Crystal record: CsCuCoF5 (C2/c)

The starting structure is that of CsPdNiF5 (Imma), with Ni replaced by Co, and Pd replaced by Cu.

VASP relaxed the atoms and the lattice in PBE+U, with PBE PAW potentials (F, Co, Cu, Cs_sv), a 520 eV cutoff, Gaussian smearing of 0.05 eV, U = 3.32 eV on Co d and 5×5×5 k-points along the computed cell's own vectors. r2SCAN was run once at that geometry, with no U, from the same starting spins. The spins are collinear and spin–orbit coupling is left out, so no moment has an orbital part. An atom's moment is the part within a sphere round it, so the atoms' moments needn't add up to the cell's. In a test, such moments on V to Ni lay typically 0.2 to 0.4 μB from measured ordered moments. In a test, a search of spin orders like the one below ended with antiparallel spins for three in four known antiferromagnets, and with parallel ones for seven in eight ferromagnets.

Computing times, on virtual CPUs of a shared Intel Xeon server
Method | k-points | Work | Runs | Total CPU time
PBE+U (VASP) | 5×5×5 | 1 cell of 16 atoms, relaxed | 23 | 69 h
r2SCAN (VASP) | 5×5×5 | 1 cell of 16 atoms, fixed geometry | 1 | 29 h
A total includes any relaxation, mostly from another method's geometry, and further runs for band edges, spin states, other properties or references, whose cells and meshes can differ.

The PBE+U formation energy is against the pure elements, each relaxed by the same method but with no U on Co. It includes the fitted corrections of Wang et al. (2021) that the Materials Project uses: −0.462 eV for each F and −1.638 eV for each Co. In a test on known compounds, such values lay typically 0.05 eV per atom from measured enthalpies, and over 0.18 in one case of ten. It doesn't show whether the crystal is stable against other compounds.

The crystal is monoclinic (C2/c). Its 16-atom cell in extended XYZ format, in Å:
16
Lattice="-3.231 3.6405 5.2651 3.231 -3.6406 5.265 3.4991 3.8758 -5.265" pbc="T T T"
F 1.855 4.459 4.097
F 5.404 -0.269 1.465
F 1.461 4.262 1.465
F 1.778 3.174 -1.168
F 1.644 -0.584 1.168
F -1.904 4.145 3.8
F 0.067 1.879 0.782
F 3.432 1.997 4.483
F 1.721 0.701 6.433
F 2.039 -0.387 3.8
Co 0.134 3.758 0
Co 0 0 0
Cu 1.75 1.938 -2.633
Cu 1.616 -1.82 2.633
Cs 3.432 1.997 1.31
Cs 0.067 1.879 3.955

Spin moments in μB, in the same order of atoms:
PBE+U: −0.09 0.04 −0.04 0.09 −0.09 0.04 0.00 0.00 0.09 −0.04 2.78 −2.78 0.65 −0.65 0.00 0.00
r2SCAN: −0.09 0.03 −0.03 0.09 −0.09 0.03 0.00 0.00 0.09 −0.03 2.77 −2.77 0.68 −0.68 0.00 0.00

Property | Method and value
Net spin moment of the 16-atom cell | PBE+U gives 0.00 μB, r2SCAN gives 0.00 μB
Formation energy | PBE+U gives −2.369 eV/atom
Volume | PBE+U gives 16.63 Å³ per atom

In PBE+U the state given has antiparallel spins that cancel, and a gap at the computed k-points. Its spins started with sizes of 4 μB on Co and 1 μB on Cu. The crystal was first relaxed from a start with parallel spins, and two other patterns of signs were then tried at that geometry. The lower lay 20 meV per atom of Co or Cu below the first state, so it was relaxed in its turn and is the one given. The first had parallel spins, with a net moment of 8.00 μB for this cell. An order that wasn't tried may lie lower. The relaxation kept the symmetry of the atoms and their starting spins. Any distortions of under 0.02 Å were then averaged out. The crystal started in the space group Imma and ended in C2/c. That change may belong to this one state at 0 K, and need not be seen in a sample.